Relaxed structures: Na3CrH6

Biaxial strain was applied to Na3CrH6 in the (001) plane. Positive strain is tensile. Indices refer to the conventional cell of the ordered crystal (C2/m). The atoms and the rest of the lattice relaxed, so that the only stress is the imposed one.

Na3CrH6 (C2/m), spin-polarized, relaxed in HSE06 (VASP):
{"group": "C2/m", "cell": {"a": 9.334, "b": 5.415, "c": 5.426, "beta": 124.48}, "sites": [["Cr", "2d", 0, 0.5, 0.5], ["H", "4i", 0.2139, 0.5, 0.806], ["H", "8j", 0.0511, 0.2764, 0.336], ["Na", "2a", 0, 0, 0], ["Na", "4i", 0.2461, 0, 0.7347]]}

Na3CrH6 (C2/m), -0.5% biaxial strain in the (001) plane, spin-polarized, relaxed in HSE06 (VASP):
{"group": "C2/m", "cell": {"a": 9.295, "b": 5.383, "c": 5.427, "beta": 124.2}, "sites": [["Cr", "2d", 0, 0.5, 0.5], ["H", "4i", 0.2136, 0.5, 0.8055], ["H", "8j", 0.0516, 0.2754, 0.3364], ["Na", "2a", 0, 0, 0], ["Na", "4i", 0.2454, 0, 0.7337]]}

Na3CrH6 (C2/m), -0.5% biaxial strain in the (001) plane, spin-polarized, relaxed in PBEsol (GPAW):
{"group": "C2/m", "cell": {"a": 9.224, "b": 5.337, "c": 5.405, "beta": 124.44}, "sites": [["Cr", "2d", 0, 0.5, 0.5], ["H", "4i", 0.2148, 0.5, 0.8023], ["H", "8j", 0.0496, 0.2754, 0.3344], ["Na", "2a", 0, 0, 0], ["Na", "4i", 0.2461, 0, 0.737]]}

Na3CrH6 (C2/m), -0.5% biaxial strain in the (001) plane, spin-polarized, relaxed in r2SCAN (VASP):
{"group": "C2/m", "cell": {"a": 9.239, "b": 5.348, "c": 5.408, "beta": 124.29}, "sites": [["Cr", "2d", 0, 0.5, 0.5], ["H", "4i", 0.215, 0.5, 0.804], ["H", "8j", 0.0501, 0.2747, 0.3341], ["Na", "2a", 0, 0, 0], ["Na", "4i", 0.2447, 0, 0.7336]]}

Na3CrH6 (C2/m), -1% biaxial strain in the (001) plane, spin-polarized, relaxed in HSE06 (VASP):
{"group": "C2/m", "cell": {"a": 9.249, "b": 5.356, "c": 5.429, "beta": 123.93}, "sites": [["Cr", "2d", 0, 0.5, 0.5], ["H", "4i", 0.2134, 0.5, 0.805], ["H", "8j", 0.052, 0.2746, 0.3367], ["Na", "2a", 0, 0, 0], ["Na", "4i", 0.2445, 0, 0.7329]]}

Na3CrH6 (C2/m), -1% biaxial strain in the (001) plane, spin-polarized, relaxed in PBEsol (GPAW):
{"group": "C2/m", "cell": {"a": 9.177, "b": 5.31, "c": 5.408, "beta": 124.16}, "sites": [["Cr", "2d", 0, 0.5, 0.5], ["H", "4i", 0.2144, 0.5, 0.8021], ["H", "8j", 0.0502, 0.2745, 0.335], ["Na", "2a", 0, 0, 0], ["Na", "4i", 0.245, 0, 0.736]]}

Na3CrH6 (C2/m), -1% biaxial strain in the (001) plane, spin-polarized, relaxed in r2SCAN (VASP):
{"group": "C2/m", "cell": {"a": 9.192, "b": 5.322, "c": 5.41, "beta": 124.02}, "sites": [["Cr", "2d", 0, 0.5, 0.5], ["H", "4i", 0.2147, 0.5, 0.8037], ["H", "8j", 0.0506, 0.2739, 0.3345], ["Na", "2a", 0, 0, 0], ["Na", "4i", 0.244, 0, 0.733]]}

Na3CrH6 (C2/m), -1.5% biaxial strain in the (001) plane, spin-polarized, relaxed in HSE06 (VASP):
{"group": "C2/m", "cell": {"a": 9.202, "b": 5.329, "c": 5.43, "beta": 123.64}, "sites": [["Cr", "2d", 0, 0.5, 0.5], ["H", "4i", 0.2131, 0.5, 0.8046], ["H", "8j", 0.0524, 0.2737, 0.337], ["Na", "2a", 0, 0, 0], ["Na", "4i", 0.2436, 0, 0.7321]]}

Na3CrH6 (C2/m), -1.5% biaxial strain in the (001) plane, spin-polarized, relaxed in PBEsol (GPAW):
{"group": "C2/m", "cell": {"a": 9.131, "b": 5.283, "c": 5.41, "beta": 123.87}, "sites": [["Cr", "2d", 0, 0.5, 0.5], ["H", "4i", 0.2141, 0.5, 0.8018], ["H", "8j", 0.0508, 0.2735, 0.3355], ["Na", "2a", 0, 0, 0], ["Na", "4i", 0.2442, 0, 0.735]]}

Na3CrH6 (C2/m), -1.5% biaxial strain in the (001) plane, spin-polarized, relaxed in r2SCAN (VASP):
{"group": "C2/m", "cell": {"a": 9.146, "b": 5.295, "c": 5.411, "beta": 123.74}, "sites": [["Cr", "2d", 0, 0.5, 0.5], ["H", "4i", 0.2145, 0.5, 0.8034], ["H", "8j", 0.0511, 0.273, 0.3349], ["Na", "2a", 0, 0, 0], ["Na", "4i", 0.2434, 0, 0.7326]]}

Na3CrH6 (C2/m), -1.5% biaxial strain in the (001) plane, other dimensions held, spin-polarized, relaxed in HSE06 (VASP):
{"group": "C2/m", "cell": {"a": 9.202, "b": 5.329, "c": 5.401, "beta": 124.07}, "sites": [["Cr", "2d", 0, 0.5, 0.5], ["H", "4i", 0.2144, 0.5, 0.8061], ["H", "8j", 0.0518, 0.2741, 0.3359], ["Na", "2a", 0, 0, 0], ["Na", "4i", 0.2448, 0, 0.7339]]}

Na3CrH6 (C2/m), -1.5% biaxial strain in the (001) plane, other dimensions held, spin-polarized, relaxed in PBEsol (GPAW):
{"group": "C2/m", "cell": {"a": 9.131, "b": 5.283, "c": 5.379, "beta": 124.33}, "sites": [["Cr", "2d", 0, 0.5, 0.5], ["H", "4i", 0.2156, 0.5, 0.8034], ["H", "8j", 0.0501, 0.274, 0.3341], ["Na", "2a", 0, 0, 0], ["Na", "4i", 0.2457, 0, 0.7374]]}

Na3CrH6 (C2/m), -1.5% biaxial strain in the (001) plane, other dimensions held, spin-polarized, relaxed in r2SCAN (VASP):
{"group": "C2/m", "cell": {"a": 9.146, "b": 5.295, "c": 5.383, "beta": 124.19}, "sites": [["Cr", "2d", 0, 0.5, 0.5], ["H", "4i", 0.2159, 0.5, 0.8043], ["H", "8j", 0.0502, 0.2734, 0.3333], ["Na", "2a", 0, 0, 0], ["Na", "4i", 0.2449, 0, 0.7357]]}
